Magnetic moments of BaFePO5 (C2)

The starting structure is that of BaBAsO5 (P3121), with B replaced by Fe, and As replaced by P.

Method
VASP relaxed the atoms and the lattice in PBE+U, with PBE PAW potentials (O, P, Fe_pv, Ba_sv_GW), a 520 eV cutoff, Gaussian smearing of 0.05 eV, U = 5.3 eV on Fe d and 4×4×3 k-points along the computed cell's own vectors. r2SCAN was run once at that geometry, with no U, from the same starting spins. The spins are collinear and spin–orbit coupling is left out, so no moment has an orbital part. An atom's moment is the part within a sphere round it, so the atoms' moments needn't add up to the cell's. In a test, such moments on V to Ni lay typically 0.2 to 0.4 μB from measured ordered moments. In a test, a search of spin orders like the one below ended with antiparallel spins for three in four known antiferromagnets, and with parallel ones for seven in eight ferromagnets.

Computing times, on virtual CPUs of a shared Intel Xeon server
Method | k-points | Work | Runs | Total CPU time
PBE+U (VASP) | 4×4×3 | 1 cell of 24 atoms, relaxed | 6 | 3.1 h
r2SCAN (VASP) | 4×4×3 | 1 cell of 24 atoms, fixed geometry | 1 | 87 min
A total includes any relaxation, mostly from another method's geometry, and further runs for band edges, spin states, other properties or references, whose cells and meshes can differ.

A machine-learned potential finds that the relaxed structure, once disturbed, distorts and gains about 10 meV per atom or more. The relaxed crystal lies within 0.1 Å of the higher symmetry P3121. In a test of crystals so near a higher symmetry, about one in twenty had stopped over 1 meV per atom short of its minimum. The PBE+U formation energy is against the pure elements, each relaxed by the same method but with no U on Fe. It includes the fitted corrections of Wang et al. (2021) that the Materials Project uses: −0.687 eV for each O and −2.256 eV for each Fe. In a test on known compounds, such values lay typically 0.05 eV per atom from measured enthalpies, and over 0.18 in one case of ten. It doesn't show whether the crystal is stable against other compounds.

Results
Net spin moment of the 24-atom cell: PBE+U gives 5.00 μB, r2SCAN gives 5.00 μB
Formation energy: PBE+U gives −2.680 eV/atom
Volume: PBE+U gives 15.39 Å³ per atom

In PBE+U the state given has antiparallel spins that don't cancel, and a gap at the computed k-points. Its spins started with sizes of 5 μB on Fe. The crystal was first relaxed from a start with parallel spins, and one other pattern of signs was then tried at that geometry. That lay 117 meV per atom of Fe below the first state, so it was relaxed in its turn and is the one given. The first had parallel spins, with a net moment of 15.00 μB for this cell. An order that wasn't tried may lie lower. The relaxation kept the symmetry of the atoms and their starting spins. Any distortions of under 0.02 Å were then averaged out. The crystal started in the space group P3121 and ended in C2. That change may belong to this one state at 0 K, and need not be seen in a sample.

Structure
The crystal is monoclinic, C2 (No. 5), with a = 12.944 Å, b = 7.494 Å, c = 7.618 Å, β = 90.0°. These and the sites are of the conventional cell, and the computed one has 24 atoms.

Element | Site | Position | Spin moment in PBE+U (μB) | Spin moment in r2SCAN (μB)
O | 4c | 0.0431, 0.0473, 0.8327 | 0.01 | 0.01
O | 2b | 0, 0.9076, 1/2 | 0.34 | 0.43
O | 4c | 0.4452, 0.0323, 0.3546 | 0.01 | 0.02
O | 4c | 0.2618, 0.1459, 0.6921 | 0.00 | 0.00
O | 4c | 0.2964, 0.8177, 0.0235 | 0.00 | 0.00
O | 4c | 0.1106, 0.7326, 0.0655 | −0.09 | −0.12
O | 4c | 0.1916, 0.9685, 0.2671 | 0.10 | 0.13
O | 4c | 0.0816, 0.2992, 0.4049 | 0.10 | 0.13
P | 2b | 0, 0.4294, 1/2 | 0.01 | 0.01
P | 4c | 0.2160, 0.7843, 0.1660 | 0.00 | 0.00
Fe | 4c | 0.0582, 0.0580, 0.3334 | 4.16 | 3.92
Fe | 2a | 0, 0.8894, 0 | −4.11 | −3.84
Ba | 4c | 0.3032, 0.3008, 0.3356 | 0.00 | 0.00
Ba | 2a | 0, 0.4005, 0 | 0.00 | 0.00